Relaxed structures: TaAs2

Films of TaAs2 with (110) faces were cut to different thicknesses. Each has the bulk's composition, and bare surfaces. The in-plane lattice was held at the bulk's, and all atoms relaxed.

The (110) surface of TaAs2 (C2/m), 6.2 Å film, relaxed in PBEsol (VASP):
12
Lattice="4.9679 -0.0001 0 -1.3563 6.8602 0 0 0 18.6409" pbc="T T F"
As 3.178 5.823 6.69
As -0.535 2.735 7.059
Ta 0.568 5.065 7.344
As 1.984 2.918 7.985
Ta 0.491 0.712 8.463
As 1.59 6.833 8.996
As -0.866 5.079 9.645
Ta 1.589 4.34 10.178
As 0.096 2.134 10.655
Ta 0.156 6.847 11.297
As 2.615 2.317 11.582
As 2.513 6.089 11.951

The (110) surface of TaAs2 (C2/m), 9.3 Å film, relaxed in PBEsol (VASP):
18
Lattice="4.9679 -0.0001 0 -1.3563 6.8602 0 0 0 21.7561" pbc="T T F"
As 3.07 5.749 6.612
As 4.311 2.728 7.173
Ta 0.488 5.034 7.344
As 1.897 2.933 8.095
Ta 0.46 0.628 8.357
As 1.581 6.793 9.001
As -0.848 5.135 9.647
As 0.261 2.129 10.442
Ta 1.62 4.407 10.36
As 2.965 2.32 11.314
Ta 1.605 0.043 11.396
As 2.717 6.175 12.109
As 0.288 4.517 12.755
Ta 2.766 3.821 13.399
As 1.329 1.516 13.661
Ta 1.381 6.276 14.412
As 3.883 1.721 14.583
As 3.767 5.56 15.144

The (110) surface of TaAs2 (C2/m), 12.5 Å film, relaxed in PBEsol (VASP):
24
Lattice="4.9679 -0.0001 0 -1.3563 6.8602 0 0 0 24.8712" pbc="T T F"
As 3.062 5.766 6.625
As 4.331 2.726 7.157
Ta 0.491 5.034 7.339
As 1.896 2.932 8.081
Ta 0.466 0.63 8.368
As 1.587 6.783 9.001
As -0.847 5.12 9.642
As 0.257 2.123 10.448
Ta 1.622 4.393 10.37
As 2.962 2.324 11.33
Ta 1.619 0.025 11.377
As 2.726 6.155 12.127
As 0.289 4.552 12.744
As 1.409 1.522 13.541
Ta 2.752 3.821 13.495
As 4.114 1.723 14.423
Ta 1.393 6.314 14.501
As 3.862 5.587 15.229
As 1.428 3.924 15.87
Ta 3.906 3.216 16.503
As 2.475 0.915 16.79
Ta 2.524 5.673 17.532
As 0.04 1.121 17.714
As -0.047 4.94 18.247
